Relaxed structures: MnAu5

In MnAu5, the spins of the Mn atoms were started parallel, alternating in sign from one plane of Mn to the next, or absent. Indices refer to the conventional cell of the ordered crystal (Pmmn). On the cubic axes of the simpler crystal in which Mn and Au aren't told apart, (010) is of the type {110}. The atoms, the lattice and the sizes of the moments relaxed in each state.

MnAu5 (Pmmn), spins ferromagnetic, relaxed in r2SCAN (VASP):
{"group": "Pmmn", "origin": 2, "cell": {"a": 3.949, "b": 8.882, "c": 5.896}, "sites": [["Au", "2a", 0.25, 0.25, 0.6264], ["Au", "4e", 0.25, 0.5846, 0.1202], ["Au", "4e", 0.25, 0.5893, 0.6304], ["Mn", "2a", 0.25, 0.25, 0.1206]]}

MnAu5 (Pmmn), spins ferromagnetic, relaxed in PBEsol (VASP):
{"group": "Pmmn", "origin": 2, "cell": {"a": 3.88, "b": 8.767, "c": 5.843}, "sites": [["Au", "2a", 0.25, 0.25, 0.6265], ["Au", "4e", 0.25, 0.585, 0.1191], ["Au", "4e", 0.25, 0.5887, 0.6301], ["Mn", "2a", 0.25, 0.25, 0.1222]]}

MnAu5 (Pmmn), spins alternating (010) planes, relaxed in r2SCAN (VASP):
{"group": "Pmmn", "origin": 2, "cell": {"a": 3.98, "b": 8.835, "c": 5.883}, "sites": [["Au", "2a", 0.25, 0.25, 0.6269], ["Au", "4e", 0.25, 0.5841, 0.1215], ["Au", "4e", 0.25, 0.5894, 0.6313], ["Mn", "2a", 0.25, 0.25, 0.1206]]}

MnAu5 (Pmmn), spins alternating (010) planes, relaxed in PBEsol (VASP):
{"group": "Pmmn", "origin": 2, "cell": {"a": 3.916, "b": 8.738, "c": 5.815}, "sites": [["Au", "2a", 0.25, 0.25, 0.6275], ["Au", "4e", 0.25, 0.5843, 0.1209], ["Au", "4e", 0.25, 0.589, 0.6309], ["Mn", "2a", 0.25, 0.25, 0.1218]]}

MnAu5 (Pmmn), no spin, relaxed in r2SCAN (VASP):
{"group": "Pmmn", "origin": 2, "cell": {"a": 3.625, "b": 8.712, "c": 6.317}, "sites": [["Au", "2a", 0.25, 0.25, 0.6178], ["Au", "4e", 0.25, 0.5874, 0.6431], ["Au", "4e", 0.25, 0.5884, 0.1118], ["Mn", "2a", 0.25, 0.25, 0.1202]]}

MnAu5 (Pmmn), no spin, relaxed in PBEsol (VASP) (doubtful: it relaxed to a cell whose proportions differ from the given one's by over 8%):
{"group": "Pmmn", "origin": 2, "cell": {"a": 3.768, "b": 8.526, "c": 6.002}, "sites": [["Au", "2a", 0.25, 0.25, 0.6225], ["Au", "4e", 0.25, 0.5848, 0.1158], ["Au", "4e", 0.25, 0.5879, 0.638], ["Mn", "2a", 0.25, 0.25, 0.1174]]}
